Relaxed structures: WPt3

Films of WPt3 with (100) faces were cut to different thicknesses. Each has the bulk's composition, and bare surfaces. The in-plane lattice was held at the bulk's, and all atoms relaxed.

The (100) surface of WPt3 (I4/mmm), 3.9 Å film, relaxed in PBE:
8
Lattice="3.919 0 0 0 8.0777 0 0 0 14.9595" pbc="T T F"
Pt 1.96 0 5.953
Pt 0 2.452 6.576
Pt 0 5.625 6.576
W 1.96 4.039 7.337
W 0 0 7.623
Pt 1.96 1.587 8.384
Pt 1.96 6.491 8.384
Pt 0 4.039 9.006

The (100) surface of WPt3 (I4/mmm), 3.9 Å film, relaxed in r2SCAN:
8
Lattice="3.8887 0 0 0 8.0361 0 0 0 14.9595" pbc="T T F"
Pt 1.944 0 5.949
Pt 0 2.447 6.586
Pt 0 5.589 6.586
W 1.944 4.018 7.349
W 0 0 7.61
Pt 1.944 1.571 8.373
Pt 1.944 6.465 8.373
Pt 0 4.018 9.01

The (100) surface of WPt3 (I4/mmm), 5.9 Å film, relaxed in PBE:
12
Lattice="3.919 0 0 0 8.0777 0 0 0 16.919" pbc="T T F"
Pt 0 2.189 6.486
Pt 0 5.889 6.486
Pt 1.96 0 6.596
W 1.96 4.039 6.596
W 0 0 8.46
Pt 1.96 2.055 8.46
Pt 0 4.039 8.46
Pt 1.96 6.023 8.46
Pt 1.96 0 10.323
W 1.96 4.039 10.323
Pt 0 2.189 10.433
Pt 0 5.889 10.433

The (100) surface of WPt3 (I4/mmm), 5.9 Å film, relaxed in r2SCAN:
12
Lattice="3.8887 0 0 0 8.0361 0 0 0 16.919" pbc="T T F"
Pt 0 2.182 6.501
Pt 0 5.854 6.501
Pt 1.944 0 6.613
W 1.944 4.018 6.606
W 0 0 8.46
Pt 1.944 2.047 8.46
Pt 0 4.018 8.46
Pt 1.944 5.989 8.46
Pt 1.944 0 10.306
W 1.944 4.018 10.313
Pt 0 2.182 10.418
Pt 0 5.854 10.418

The (100) surface of WPt3 (I4/mmm), 7.8 Å film, relaxed in PBE:
16
Lattice="3.919 0 0 0 8.0777 0 0 0 18.8785" pbc="T T F"
Pt 1.96 0 6.458
Pt 0 2.23 6.505
Pt 0 5.847 6.505
W 1.96 4.039 6.707
W 0 0 8.142
Pt 1.96 2.039 8.451
Pt 1.96 6.039 8.451
Pt 0 4.039 8.587
Pt 1.96 0 10.292
Pt 0 2 10.428
Pt 0 6.078 10.428
W 1.96 4.039 10.737
W 0 0 12.172
Pt 1.96 1.809 12.374
Pt 0 4.039 12.421
Pt 1.96 6.269 12.374

The (100) surface of WPt3 (I4/mmm), 7.8 Å film, relaxed in r2SCAN:
16
Lattice="3.8887 0 0 0 8.0361 0 0 0 18.8785" pbc="T T F"
Pt 1.944 0 6.477
Pt 0 2.222 6.527
Pt 0 5.814 6.527
W 1.944 4.018 6.725
W 0 0 8.14
Pt 1.944 2.031 8.457
Pt 1.944 6.005 8.457
Pt 0 4.018 8.6
Pt 1.944 0 10.278
Pt 0 1.987 10.421
Pt 0 6.049 10.421
W 1.944 4.018 10.739
W 0 0 12.153
Pt 1.944 1.796 12.351
Pt 0 4.018 12.402
Pt 1.944 6.24 12.351

The (100) surface of WPt3 (I4/mmm), 9.8 Å film, relaxed in PBE:
20
Lattice="3.919 0 0 0 8.0777 0 0 0 20.838" pbc="T T F"
Pt 1.96 0 6.512
Pt 0 2.21 6.497
Pt 0 5.868 6.497
W 1.96 4.039 6.665
W 0 0 8.235
Pt 1.96 2.01 8.468
Pt 0 4.039 8.533
Pt 1.96 6.068 8.468
Pt 1.96 0 10.419
Pt 0 1.99 10.419
W 1.96 4.039 10.419
Pt 0 6.087 10.419
Pt 0 4.039 12.305
Pt 1.96 2.01 12.37
Pt 1.96 6.068 12.37
W 0 0 12.603
W 1.96 4.039 14.173
Pt 1.96 0 14.326
Pt 0 2.21 14.341
Pt 0 5.868 14.341
